Relaxed structures: InGaZnO4

One point defect at a time was put into InGaZnO4: O vacancy (next to 3 Ga); O interstitial; In interstitial. The perfect cell has 28 atoms. Its lattice was held, and the atoms relaxed.

A neutral O vacancy (next to 3 Ga) in InGaZnO4 (R3m), 28-atom cell, relaxed in PBE:
{"group": "R3m", "cell": {"a": 6.712, "c": 26.11}, "sites": [["Ga", "3a", 0, 0, 0.2124], ["Ga", "9b", 0.1738, 0.3477, 0.5464], ["In", "3a", 0, 0, 0.0007], ["In", "9b", 0.0016, 0.5008, 0.9959], ["O", "3a", 0, 0, 0.1359], ["O", "3a", 0, 0, 0.2885], ["O", "3a", 0, 0, 0.7023], ["O", "9b", 0.1678, 0.3357, 0.2119], ["O", "9b", 0.1686, 0.3372, 0.0389], ["O", "9b", 0.1712, 0.3425, 0.4699], ["O", "9b", 0.1718, 0.3435, 0.6221], ["Zn", "3a", 0, 0, 0.778], ["Zn", "9b", 0.1672, 0.3344, 0.1159]]}

A neutral O interstitial in InGaZnO4 (R3m), 28-atom cell, relaxed in PBE:
29
Lattice="3.3562 5.813 0 3.3562 -5.813 0 0 -3.8754 -8.7033" pbc="T T T"
In 3.392 -3.961 -8.562
In 1.756 -6.752 -8.521
In 1.671 -0.941 -8.521
O 1.734 -2.915 -7.584
O 5.049 -2.914 -7.583
O 3.391 -5.819 -7.495
O 3.391 0.065 -7.507
O 3.391 -3.912 -5.602
Ga 1.732 -2.919 -5.601
Ga 5.05 -2.919 -5.601
O 1.681 -1.002 -5.638
O 5.101 -1.003 -5.636
Ga 3.391 -0.063 -5.609
Ga 3.391 -5.843 -5.501
O 3.391 1.93 -5.532
O 3.39 -0.178 -3.701
O 1.746 -2.928 -3.625
O 5.035 -2.93 -3.624
O 3.39 -5.845 -3.537
Zn 3.389 1.866 -3.361
Zn 3.388 -3.886 -2.966
Zn 1.724 -1.026 -2.953
Zn 5.057 -1.027 -2.953
O 3.417 1.228 -1.524
O 3.392 -3.856 -0.976
O 1.724 -0.997 -0.976
O 5.06 -1.003 -0.976
O 3.393 2.609 -1.044
In 0.034 -0.006 -0.008

A neutral In interstitial in InGaZnO4 (R3m), 28-atom cell, relaxed in PBE:
{"group": "R3m", "cell": {"a": 6.712, "c": 26.11}, "sites": [["Ga", "3a", 0, 0, 0.2139], ["Ga", "9b", 0.012, 0.506, 0.2099], ["In", "3a", 0, 0, 0.0532], ["In", "3a", 0, 0, 0.9594], ["In", "9b", 0.0018, 0.5009, 0.998], ["O", "3a", 0, 0, 0.1322], ["O", "3a", 0, 0, 0.2876], ["O", "3a", 0, 0, 0.7033], ["O", "3a", 0, 0, 0.8793], ["O", "9b", 0.008, 0.504, 0.8721], ["O", "9b", 0.0372, 0.5186, 0.2832], ["O", "9b", 0.1743, 0.3485, 0.4697], ["O", "9b", 0.1885, 0.3769, 0.0441], ["Zn", "3a", 0, 0, 0.7773], ["Zn", "9b", 0.1818, 0.3637, 0.1199]]}
